Computed properties of Hf2ZrTi2N5 (Cm)

The starting structure is that of TiN (Fm-3m), with 2/5 of the Ti replaced by Hf and 1/5 of the Ti replaced by Zr in one ordered arrangement.

The geometry is from PBE (VASP, 520 eV cutoff) under symmetry constraints. Values from the machine-learned potential PET-OMat-S follow a separate relaxation.

Computing times, on virtual CPUs of a shared server
Method | k-points | One run
PBE (VASP) | 8×8×6 | 3.2 min on 4 CPUs
PET-OMat-S | n/a | under 1 s on 1 CPU
One run is the wall time to compute the 10-atom cell from scratch, at fixed geometry with those k-points, plus any analysis of its bands, orbitals and charges, which differs between methods.

The density of states is a broadened average over interpolated bands, and can be 20% or more from the value at the Fermi level itself.

The crystal is monoclinic, Cm (No. 8), with a = 9.945 Å, b = 4.456 Å, c = 7.039 Å, β = 134.9°. Its sites are N 2a (0.305, 0, 0.408), 2a (0.898, 0, 0.202), 2a (0.499, 0, 0.998), 2a (0.102, 0, 0.795), 2a (0.695, 0, 0.596); Ti 2a (0.596, 0, 0.795), 2a (0.205, 0, 0.606); Zr 2a (0.996, 0, 0.996); Hf 2a (0.804, 0, 0.405), 2a (0.399, 0, 0.199).

Property | PBE | PET-OMat-S
Formation energy (eV/atom) | −1.722 | −1.778
Volume per atom (Å³) | 11.04 | 11.05
Bulk modulus (GPa) | n/a | 255
Density of states at E_F (states/eV per atom) | 0.40 | n/a

It has no band gap in PBE.

At 0 K, PET-OMat-S finds no imaginary vibration in a supercell of 80 atoms.